Crystal record: SrGeCl6 (R-3m)

This crystal was derived from SrGeF6 (R-3m) by replacing F by Cl.

How was it computed?
We optimised the atoms and lattice with plane-wave r2SCAN in VASP, keeping the symmetry. For comparison we relaxed it with the hybrid HSE06 (VASP), PBEsol (GPAW) and the machine-learned potential PET-MAD-S 1.6.

Computing times, on virtual CPUs of a shared Intel Xeon server
Method | k-points | One run
r2SCAN (VASP) | 4×4×4 | not given
r2SCAN (GPAW) | 4×4×4 | 6.7 min on 2 CPUs
PBEsol (GPAW) | 4×4×4 | 2.4 min on 2 CPUs
SCAN (VASP) | 4×4×4 | not given
HSE06 (VASP) | 2×2×2 | not given
r2SCANh (VASP) | 3×3×3 | not given
PET-MAD-S 1.6 | n/a | under 1 s on 1 CPU
One run is the wall time to compute the 8-atom cell from scratch, at fixed geometry with those k-points, plus any analysis of its bands, orbitals and charges, which differs between methods. Semilocal runs correct the energies, forces and stresses of HSE06 (VASP) for a coarse k-mesh, and a single run's time leaves them out.

The cell's proportions changed by 41% as it relaxed. A machine-learned potential finds that this structure, once disturbed, distorts and gains at least 13 meV per atom. The HSE06 k-mesh is coarse, which can put its gap about 0.1 eV off.

Where are the atoms?
{"space_group": "R-3m (No. 166, hexagonal axes)", "abc_angstrom": [10.301, 10.301, 7.388], "angles": [90, 90, 120], "sites": [["Cl", "18h", 0.2093, 0.1046, 0.3171], ["Ge", "3b", 0, 0, 0.5], ["Sr", "3a", 0, 0, 0]]}

Sr has 6 Cl at 3.00 Å; Ge has 6 Cl at 2.30 Å.

What does the calculation predict?
Band gap (eV): r2SCAN gives 2.17, HSE06 gives 3.52, PBEsol gives 1.68
Formation energy (eV/atom): r2SCAN gives −1.563, HSE06 gives −1.441, PBEsol gives −1.444, PET-MAD-S 1.6 gives −1.590
Volume per atom (Å³): r2SCAN gives 28.29, HSE06 gives 33.53, PBEsol gives 29.12, PET-MAD-S 1.6 gives 29.51
Bulk modulus (GPa): PET-MAD-S 1.6 gives 15
Harmonic-mean electron mass (m_e): r2SCAN gives 0.407, PBEsol gives 0.402
Harmonic-mean hole mass (m_e): r2SCAN gives 2.31, PBEsol gives 2.58

In r2SCAN the gap is direct; the valence edge is mainly Cl p; the conduction edge is mainly Ge s and Cl p.

What is known of its stability?
At 0 K, r2SCAN finds almost no stiffness against one strain.